Tl2PbZn2S4 (C2/m)

This crystal was derived from Cs2PbZn2S4 (C2/m) by replacing Cs by Tl.

The geometry is from HSE06 (VASP, 450 eV cutoff) under symmetry constraints. Single-point runs followed with mBJ (VASP). Values from r2SCAN (VASP) and the machine-learned potential SevenNet-l3i5 follow a separate relaxation.

Computing times, on virtual CPUs of a shared Intel Xeon server
Method | k-points | One run
HSE06 (VASP) | 3×2×3 | 6 min on 8 CPUs
r2SCAN (VASP) | 6×3×6 | 3.6 min on 4 CPUs
mBJ (VASP) | 6×3×6 | 3.7 min on 2 CPUs
OFR2 (VASP) | 6×3×6 | 4.3 min on 2 CPUs
B3LYP (VASP) | 3×2×3 | 2.2 min on 16 CPUs
SevenNet-l3i5 | n/a | under 1 s on 1 CPU
One run is the wall time to compute the 9-atom cell from scratch, at fixed geometry with those k-points, plus any analysis of its bands, orbitals and charges, which differs between methods. Semilocal runs correct the energies, forces and stresses of HSE06 (VASP) for a coarse k-mesh, and a single run's time leaves them out.

Spin-orbit coupling is left out of the properties listed below, though the crystal holds Pb and Tl. The formation energy's elemental references include the S8 molecule. The HSE06 k-mesh is coarse, which can put its gap about 0.1 eV off.

The crystal is monoclinic (C2/m). Its primitive cell in POSCAR format:
Tl2PbZn2S4
1.0
-3.9732 0 0
0 -2.6389 7.3328
1.9866 7.8791 0.1115
S Zn Tl Pb
4 2 2 1
Direct
0.2042 0.1576 0.4083
0.7958 0.8424 0.5917
0.4648 0.2472 0.9296
0.5352 0.7528 0.0704
0.3248 0.0256 0.6496
0.6752 0.9744 0.3504
0.1216 0.5467 0.2432
0.8784 0.4533 0.7568
0 0 0

Property | Method and value
Band gap (eV) | HSE06 gives 1.89, r2SCAN gives 1.53, mBJ gives 2.11
Formation energy (eV/atom) | HSE06 gives −0.594, r2SCAN gives −0.663, SevenNet-l3i5 gives −0.556
Volume per atom (Å³) | HSE06 gives 25.64, r2SCAN gives 25.20, SevenNet-l3i5 gives 25.97
Bulk modulus (GPa) | SevenNet-l3i5 gives 26
Harmonic-mean electron mass (m_e) | r2SCAN gives 0.338
Harmonic-mean hole mass (m_e) | r2SCAN gives 0.68

In HSE06 the gap is indirect.

At 0 K, SevenNet-l3i5 finds no imaginary vibration in a supercell of 18 atoms.